Relaxed structures: Ti2N

Biaxial strain was applied to Ti2N in the (110) plane. Positive strain is tensile. The atoms and the rest of the lattice relaxed, so that the only stress is the imposed one.

Ti2N (I41/amd), +0.75% biaxial strain in the (110) plane, relaxed in r2SCAN (VASP):
{"group": "Fddd", "origin": 2, "cell": {"a": 5.812, "b": 5.891, "c": 8.93}, "sites": [["N", "8a", 0.125, 0.125, 0.125], ["Ti", "16g", 0.125, 0.125, 0.3557]]}

Ti2N (I41/amd), +0.75% biaxial strain in the (110) plane, relaxed in PBEsol (VASP):
{"group": "Fddd", "origin": 2, "cell": {"a": 5.774, "b": 5.853, "c": 8.84}, "sites": [["N", "8a", 0.125, 0.125, 0.125], ["Ti", "16g", 0.125, 0.125, 0.3556]]}

Ti2N (I41/amd), +1.5% biaxial strain in the (110) plane, relaxed in r2SCAN (VASP):
{"group": "Fddd", "origin": 2, "cell": {"a": 5.778, "b": 5.935, "c": 8.997}, "sites": [["N", "8a", 0.125, 0.125, 0.125], ["Ti", "16g", 0.125, 0.125, 0.3549]]}

Ti2N (I41/amd), +1.5% biaxial strain in the (110) plane, relaxed in PBEsol (VASP):
{"group": "Fddd", "origin": 2, "cell": {"a": 5.739, "b": 5.897, "c": 8.906}, "sites": [["N", "8a", 0.125, 0.125, 0.125], ["Ti", "16g", 0.125, 0.125, 0.3548]]}

Ti2N (I41/amd), +2.25% biaxial strain in the (110) plane, relaxed in r2SCAN (VASP):
{"group": "Fddd", "origin": 2, "cell": {"a": 5.744, "b": 5.979, "c": 9.063}, "sites": [["N", "8a", 0.125, 0.125, 0.125], ["Ti", "16g", 0.125, 0.125, 0.3541]]}

Ti2N (I41/amd), +2.25% biaxial strain in the (110) plane, relaxed in PBEsol (VASP):
{"group": "Fddd", "origin": 2, "cell": {"a": 5.706, "b": 5.94, "c": 8.972}, "sites": [["N", "8a", 0.125, 0.125, 0.125], ["Ti", "16g", 0.125, 0.125, 0.3539]]}

Ti2N (I41/amd), +2.25% biaxial strain in the (110) plane, other dimensions held, relaxed in r2SCAN (VASP):
{"group": "Fddd", "origin": 2, "cell": {"a": 5.848, "b": 5.979, "c": 9.063}, "sites": [["N", "8a", 0.125, 0.125, 0.125], ["Ti", "16g", 0.125, 0.125, 0.3538]]}

Ti2N (I41/amd), +2.25% biaxial strain in the (110) plane, other dimensions held, relaxed in PBEsol (VASP):
{"group": "Fddd", "origin": 2, "cell": {"a": 5.81, "b": 5.94, "c": 8.972}, "sites": [["N", "8a", 0.125, 0.125, 0.125], ["Ti", "16g", 0.125, 0.125, 0.3537]]}
